Crystal record: KRbCd2Ir2Cl12 (C2)

KRbCd2Ir2Cl12 was modelled from RbCdIrCl6 (P312) by replacing 50% of the Rb by K in an ordered pattern.

Method
The geometry is from HSE06 (VASP, 450 eV cutoff) under symmetry constraints. Values from r2SCAN (VASP) and the machine-learned potential PET-OMAD-S follow a separate relaxation.

Computing times, on virtual CPUs of a shared Intel Xeon server
Method | k-points | One run
HSE06 (VASP) | 2×2×2 | 9.2 min on 16 CPUs
r2SCAN (VASP) | 4×4×4 | 4.9 min on 8 CPUs
PET-OMAD-S | n/a | under 1 s on 1 CPU
One run is the wall time to compute the 18-atom cell from scratch, at fixed geometry with those k-points, plus any analysis of its bands, orbitals and charges, which differs between methods. Semilocal runs correct the energies, forces and stresses of HSE06 (VASP) for a coarse k-mesh, and a single run's time leaves them out.

Spin-orbit coupling is left out of the properties listed below, though the crystal holds Ir. The HSE06 k-mesh is coarse, which can put its gap about 0.1 eV off.

Properties
Method | Band gap (eV) | Formation energy (eV/atom) | Volume per atom (Å³) | Bulk modulus (GPa)
HSE06 | 3.83 | −1.194 | 29.50 | n/a
r2SCAN | 2.56 | −1.266 | 28.94 | n/a
PET-OMAD-S | n/a | −1.069 | 28.41 | 18

In HSE06 the gap is nearly direct in this ordered cell; the valence edge is mainly Ir d and Cl p.

Stability
At 0 K, PET-OMAD-S finds no imaginary vibration in a supercell of 36 atoms.

Structure
data_KRbCd2Ir2Cl12
_symmetry_space_group_name_H-M 'C2'
_symmetry_Int_Tables_number 5
_cell_length_a 15.635
_cell_length_b 11.382
_cell_length_c 6.572
_cell_angle_alpha 90
_cell_angle_beta 114.77
_cell_angle_gamma 90
loop_
_atom_site_label
_atom_site_fract_x
_atom_site_fract_y
_atom_site_fract_z
Cl1 0.3481 0.193 0.1849
Cl2 0.1565 0.1895 0.3072
Cl3 0.3469 0.4842 0.2092
Cl4 0.1553 0.4812 0.2881
Cl5 0.3478 0.3261 0.6357
Cl6 0.3438 0.8262 0.1382
K1 0 0.9993 0
Rb1 0 0.5001 0.5
Cd1 0.2504 0.1667 0.7467
Ir1 0.252 0.3334 0.2481